Crystal record: HfSc3B8 (P6/mmm)

This crystal was built from HfB2 (P6/mmm) by replacing 75% of the Hf by Sc in an ordered pattern.

Method
PBEsol: plane-wave DFT (VASP), gave the structure

Computing times, on virtual CPUs of a shared server
Method | k-points | Work | Runs | Total CPU time
PBEsol (VASP) | 10×6×6 | 5 cells of 12 atoms, relaxed, some with phonons, elastic constants and thermal expansion | 218 | 70 h
This crystal was computed as one of a series. A total includes any relaxation, mostly from another method's geometry, and further runs for band edges, spin states, other properties or references, whose cells and meshes can differ.

The thermal expansion is from quasi-harmonic theory to first order, for the perfect crystal. Against 85 measured crystals, PBEsol's mean coefficient was typically 8% off in insulators and 12% in metals, mostly too low, and one time in ten a quarter off or more. The phonons were computed in supercells, with k-meshes of their own and a smearing of 0.3 eV. The heat capacity is that of harmonic phonons and any free electrons at the static lattice, with the work of expansion. Against 97 measured crystals, PBEsol's heat capacity was typically 1.5% off, and one time in ten 5% or more.

Properties
Property | PBEsol
Formation energy (eV/atom) | −0.946
Volume per atom (Å³) | 9.81
Mean linear thermal expansion coefficient at 300 K (10⁻⁶/K) | 5.33
Heat capacity at constant pressure at 300 K (J/(K·mol of atoms)) | 16.2

It has no band gap in PBEsol, and the states at the Fermi level are mainly Sc d and B p.

Stability
At 0 K, PBEsol finds no imaginary vibration at the zone centre. Its PBEsol energy of mixing from HfB2 and ScB2 in the P6/mmm structure is −7 meV/atom.

Structure
data_HfSc3B8
_symmetry_space_group_name_H-M 'P6/mmm'
_symmetry_Int_Tables_number 191
_cell_length_a 6.259
_cell_length_b 6.259
_cell_length_c 3.469
_cell_angle_alpha 90
_cell_angle_beta 90
_cell_angle_gamma 120
loop_
_atom_site_label
_atom_site_fract_x
_atom_site_fract_y
_atom_site_fract_z
B1 0.3333 0.6667 0.5
B2 0.1664 0.3328 0.5
Sc1 0 0.5 0
Hf1 0 0 0